Ta3Ru2Al (P4/mmm)

The starting structure is that of TaRu (Pm-3m), with 1/3 of the Ru replaced by Al in one ordered arrangement.

Method
Structure relaxed by PBEsol in a DFT program. Relaxed separately: the machine-learned potential PET-OMat-S.

Computing times, on virtual CPUs of a shared Intel Xeon (Granite Rapids) server
Method | k-points | One run
PBEsol | 14×14×4 | 60 s on 1 CPU
r2SCAN | 14×14×4 | 1.9 min on 1 CPU
PET-OMat-S | n/a | under 1 s on 1 CPU
One run is the wall time to compute the 6-atom cell from scratch, at fixed geometry with those k-points, plus any analysis of its bands, orbitals and charges, which differs between methods.

The plasma energy is the unscreened one, from the bands' slopes on the Fermi surface, which was sampled on a fine grid of its own, and not on the k-mesh. It is not the plasmon's energy, which is shifted by transitions between bands. Among metals that have been measured, Drude fits to optical data mostly come within 10% of such values for simple and noble metals. They are up to about 40% lower for transition metals and their compounds, and lower still for strongly correlated ones. The mean over directions is a root mean square, and can be far from the value in any one direction: here the values in the basal plane and along c differ by a factor of up to 2.1. Spin-orbit coupling can matter with Ta: in tests on metals with 5d elements, it lowered the plasma energy by 5% typically and 17% at most. The resistivity is only the part that phonons cause in a perfect, ordered crystal, by the Boltzmann equation with harmonic phonons and no thermal expansion. In tests, half of 39 compounds measured 1.2 to 2 times PBEsol's, in part from their defects. A third measured more, carbides often several times as much, and a few somewhat less. Spin-orbit coupling is left out, and can matter with Ta: in tests with Ta, W, Re, Ir and Pt, leaving it out put the resistivity 4 to 36% low. The mean over directions is the inverse of the mean conductivity, and is near a polycrystal's value.

Structure
The crystal is tetragonal (P4/mmm). Its primitive cell in POSCAR format:
Ta3Ru2Al
1.0
2.9699 0 0
0 2.9699 0
0 0 10.8759
Al Ru Ta
1 2 3
Direct
0 0 0.5
0 0 0.8533
0 0 0.1467
0.5 0.5 0
0.5 0.5 0.3165
0.5 0.5 0.6835

Properties
Property | Method and value
Formation energy (eV/atom) | PBEsol gives −0.235, PET-OMat-S gives −0.248
Volume per atom (Å³) | PBEsol gives 15.99, PET-OMat-S gives 16.44
Resistivity from phonons at 300 K (mean over directions), in μΩ cm | PBEsol gives 46.8
Drude plasma energy (mean over directions), in eV | PBEsol gives 3.99

It has no band gap in PBEsol, and the states at the Fermi level are mainly Ta d and Ru d.

Stability
At 0 K, PBEsol finds no imaginary vibration in a supercell of 108 atoms.